Relaxed structures: W2SeTe3

One point defect at a time was put into W2SeTe3: W-on-Te antisite (site 1 of 3); Te interstitial; H interstitial. The perfect cell has 48 atoms. Its lattice was held, and the atoms relaxed.

A neutral W-on-Te antisite (site 1 of 3) in W2SeTe3 (P-3m1), 48-atom cell, spin-polarized, relaxed in r2SCAN+rVV10:
{"group": "P3m1", "cell": {"a": 6.952, "c": 27.949}, "sites": [["Se", "1a", 0, 0, 0.9419], ["Se", "1b", "1/3", "2/3", 0.0571], ["Se", "3d", 0.3331, 0.1666, 0.0573], ["Se", "3d", 0.5, 0, 0.9419], ["Te", "1a", 0, 0, 0.3013], ["Te", "1a", 0, 0, 0.8192], ["Te", "1b", "1/3", "2/3", 0.1801], ["Te", "1b", "1/3", "2/3", 0.5607], ["Te", "1b", "1/3", "2/3", 0.6915], ["Te", "3d", 0, 0.5, 0.8192], ["Te", "3d", 0.3306, 0.1653, 0.5609], ["Te", "3d", 0.3341, 0.1671, 0.1798], ["Te", "3d", 0.3344, 0.1672, 0.6916], ["Te", "3d", 0.5009, 0.0018, 0.439], ["Te", "3d", 0.5021, 0.0041, 0.3108], ["W", "1a", 0, 0, 0.1143], ["W", "1a", 0, 0, 0.4397], ["W", "1a", 0, 0, 0.6269], ["W", "1b", "1/3", "2/3", 0.3748], ["W", "1b", "1/3", "2/3", 0.8849], ["W", "3d", 0.0004, 0.5002, 0.626], ["W", "3d", 0.0006, 0.5003, 0.1141], ["W", "3d", 0.2886, 0.1443, 0.3771], ["W", "3d", 0.3333, 0.1667, 0.8848]]}

A neutral W-on-Te antisite (site 1 of 3) in W2SeTe3 (P-3m1), 48-atom cell, spin-polarized, relaxed in rVV10:
{"group": "P3m1", "cell": {"a": 7.067, "c": 28.017}, "sites": [["Se", "1b", "1/3", "2/3", 0.9431], ["Se", "1c", "2/3", "1/3", 0.0557], ["Se", "3d", 0.1668, 0.3336, 0.0559], ["Se", "3d", 0.3333, 0.1666, 0.9431], ["Te", "1b", "1/3", "2/3", 0.2995], ["Te", "1b", "1/3", "2/3", 0.8186], ["Te", "1c", "2/3", "1/3", 0.1806], ["Te", "1c", "2/3", "1/3", 0.5605], ["Te", "1c", "2/3", "1/3", 0.6932], ["Te", "3d", 0.1661, 0.3323, 0.6933], ["Te", "3d", 0.1662, 0.3323, 0.1802], ["Te", "3d", 0.168, 0.3361, 0.5607], ["Te", "3d", 0.3293, 0.1646, 0.3092], ["Te", "3d", 0.3316, 0.1658, 0.4393], ["Te", "3d", 0.3334, 0.1667, 0.8187], ["W", "1b", "1/3", "2/3", 0.1138], ["W", "1b", "1/3", "2/3", 0.4401], ["W", "1b", "1/3", "2/3", 0.6276], ["W", "1c", "2/3", "1/3", 0.374], ["W", "1c", "2/3", "1/3", 0.8853], ["W", "3d", 0.1667, 0.3334, 0.8853], ["W", "3d", 0.1895, 0.3789, 0.3766], ["W", "3d", 0.3338, 0.1669, 0.6268], ["W", "3d", 0.3341, 0.1671, 0.1136]]}

A neutral H interstitial in W2SeTe3 (P-3m1), 48-atom cell, relaxed in r2SCAN+rVV10:
{"group": "P3m1", "cell": {"a": 6.952, "c": 27.949}, "sites": [["H", "1a", 0, 0, 0.6282], ["Se", "1b", "1/3", "2/3", 0.9432], ["Se", "1c", "2/3", "1/3", 0.0573], ["Se", "3d", "1/6", 0.3333, 0.0573], ["Se", "3d", 0.3334, 0.1667, 0.9432], ["Te", "1b", "1/3", "2/3", 0.3061], ["Te", "1b", "1/3", "2/3", 0.4365], ["Te", "1b", "1/3", "2/3", 0.8207], ["Te", "1c", "2/3", "1/3", 0.1799], ["Te", "1c", "2/3", "1/3", 0.5651], ["Te", "1c", "2/3", "1/3", 0.6913], ["Te", "3d", 0.1667, 0.3333, 0.1799], ["Te", "3d", 0.1698, 0.3395, 0.6956], ["Te", "3d", 0.1698, 0.3395, 0.5608], ["Te", "3d", 0.3334, 0.1667, 0.3061], ["Te", "3d", 0.3334, 0.1667, 0.4367], ["Te", "3d", 0.3334, 0.1667, 0.8205], ["W", "1b", "1/3", "2/3", 0.1142], ["W", "1b", "1/3", "2/3", 0.6282], ["W", "1c", "2/3", "1/3", 0.3714], ["W", "1c", "2/3", "1/3", 0.8862], ["W", "3d", 0.1666, 0.3333, 0.8862], ["W", "3d", 0.1666, 0.3333, 0.3714], ["W", "3d", 0.3192, 0.1596, 0.6282], ["W", "3d", 0.3333, "1/6", 0.1142]]}

A neutral H interstitial in W2SeTe3 (P-3m1), 48-atom cell, relaxed in rVV10:
{"group": "P3m1", "cell": {"a": 7.067, "c": 28.017}, "sites": [["H", "1a", 0, 0, 0.6284], ["Se", "1b", "1/3", "2/3", 0.9444], ["Se", "1c", "2/3", "1/3", 0.0562], ["Se", "3d", 0.1667, 0.3333, 0.0562], ["Se", "3d", 0.3334, 0.1667, 0.9443], ["Te", "1b", "1/3", "2/3", 0.3049], ["Te", "1b", "1/3", "2/3", 0.4372], ["Te", "1b", "1/3", "2/3", 0.8201], ["Te", "1c", "2/3", "1/3", 0.1806], ["Te", "1c", "2/3", "1/3", 0.5644], ["Te", "1c", "2/3", "1/3", 0.6923], ["Te", "3d", 0.1667, 0.3333, 0.1806], ["Te", "3d", 0.1697, 0.3394, 0.6968], ["Te", "3d", 0.1697, 0.3394, 0.5599], ["Te", "3d", 0.3334, 0.1667, 0.8199], ["Te", "3d", 0.3334, 0.1667, 0.4374], ["Te", "3d", 0.3334, 0.1667, 0.3049], ["W", "1b", "1/3", "2/3", 0.114], ["W", "1b", "1/3", "2/3", 0.6284], ["W", "1c", "2/3", "1/3", 0.3712], ["W", "1c", "2/3", "1/3", 0.8865], ["W", "3d", 0.1666, 0.3332, 0.8865], ["W", "3d", 0.1666, 0.3332, 0.3711], ["W", "3d", 0.319, 0.1595, 0.6284], ["W", "3d", 0.3333, 0.1667, 0.114]]}
